Relaxed structures: NiSi2

Films of NiSi2 with (111) faces were cut to different thicknesses. Each has the bulk's composition, and bare surfaces. The in-plane lattice was held at the bulk's, and all atoms relaxed.

NiSi2 (Fm-3m), relaxed in LDA (CP2K):
{"group": "Fm-3m", "cell": {"a": 5.336}, "sites": [["Ni", "4a", 0, 0, 0], ["Si", "8c", 0.25, 0.25, 0.25]]}

The (111) surface of NiSi2 (Fm-3m), 6.3 Å film, relaxed in PBE (VASP):
6
Lattice="3.849 0 0 -1.9245 3.3334 0 0 0 17.7152" pbc="T T F"
Si 0 0 6.638
Ni 0 2.222 7.331
Si 1.925 1.111 8.029
Si 0 2.222 9.686
Ni 1.925 1.111 10.384
Si 0 0 11.078

The (111) surface of NiSi2 (Fm-3m), 6.3 Å film, relaxed in LDA (CP2K):
6
Lattice="3.7735 0 0 -1.8868 3.268 0 0 0 17.7152" pbc="T T F"
Si 0 0 6.681
Ni 0 2.179 7.36
Si 1.887 1.089 8.051
Si 0 2.179 9.664
Ni 1.887 1.089 10.355
Si 0 0 11.035

The (111) surface of NiSi2 (Fm-3m), 9.4 Å film, relaxed in PBE (VASP):
9
Lattice="3.849 0 0 -1.9245 3.3334 0 0 0 20.8587" pbc="T T F"
Si 0 0 6.623
Ni 0 2.222 7.326
Si 1.925 1.111 8.047
Si 0 2.222 9.645
Ni 1.925 1.111 10.429
Si 0 0 11.214
Si 1.925 1.111 12.812
Ni 0 0 13.533
Si 0 2.222 14.235

The (111) surface of NiSi2 (Fm-3m), 9.4 Å film, relaxed in LDA (CP2K):
9
Lattice="3.7735 0 0 -1.8868 3.268 0 0 0 20.8587" pbc="T T F"
Si 0 0 6.688
Ni 0 2.179 7.388
Si 1.887 1.089 8.095
Si 0 2.179 9.657
Ni 1.887 1.089 10.429
Si 0 0 11.202
Si 1.887 1.089 12.764
Ni 0 0 13.47
Si 0 2.179 14.171

The (111) surface of NiSi2 (Fm-3m), 12.6 Å film, relaxed in PBE (VASP):
12
Lattice="3.849 0 0 -1.9245 3.3334 0 0 0 24.0022" pbc="T T F"
Si 0 0 6.618
Ni 0 2.222 7.322
Si 1.925 1.111 8.042
Si 0 2.222 9.639
Ni 1.925 1.111 10.422
Si 0 0 11.224
Si 1.925 1.111 12.778
Ni 0 0 13.58
Si 0 2.222 14.363
Si 0 0 15.96
Ni 0 2.222 16.68
Si 1.925 1.111 17.384

The (111) surface of NiSi2 (Fm-3m), 12.6 Å film, relaxed in LDA (CP2K):
12
Lattice="3.7735 0 0 -1.8868 3.268 0 0 0 24.0022" pbc="T T F"
Si 0 0 6.712
Ni 0 2.179 7.415
Si 1.887 1.089 8.121
Si 0 2.179 9.684
Ni 1.887 1.089 10.456
Si 0 0 11.237
Si 1.887 1.089 12.766
Ni 0 0 13.546
Si 0 2.179 14.318
Si 0 0 15.881
Ni 0 2.179 16.587
Si 1.887 1.089 17.29

The (111) surface of NiSi2 (Fm-3m), 15.7 Å film, relaxed in PBE (VASP):
15
Lattice="3.849 0 0 -1.9245 3.3334 0 0 0 27.1456" pbc="T T F"
Si 0 0 6.61
Ni 0 2.222 7.315
Si 1.925 1.111 8.032
Si 0 2.222 9.632
Ni 1.925 1.111 10.412
Si 0 0 11.22
Si 1.925 1.111 12.771
Ni 0 0 13.573
Si 0 2.222 14.375
Si 0 0 15.925
Ni 0 2.222 16.733
Si 1.925 1.111 17.513
Si 0 2.222 19.113
Ni 1.925 1.111 19.831
Si 0 0 20.535

The (111) surface of NiSi2 (Fm-3m), 15.7 Å film, relaxed in LDA (CP2K):
15
Lattice="3.7735 0 0 -1.8868 3.268 0 0 0 27.1456" pbc="T T F"
Si 0 0 6.738
Ni 0 2.179 7.441
Si 1.887 1.089 8.144
Si 0 2.179 9.71
Ni 1.887 1.089 10.481
Si 0 0 11.265
Si 1.887 1.089 12.79
Ni 0 0 13.573
Si 0 2.179 14.356
Si 0 0 15.88
Ni 0 2.179 16.665
Si 1.887 1.089 17.436
Si 0 2.179 19.002
Ni 1.887 1.089 19.704
Si 0 0 20.408
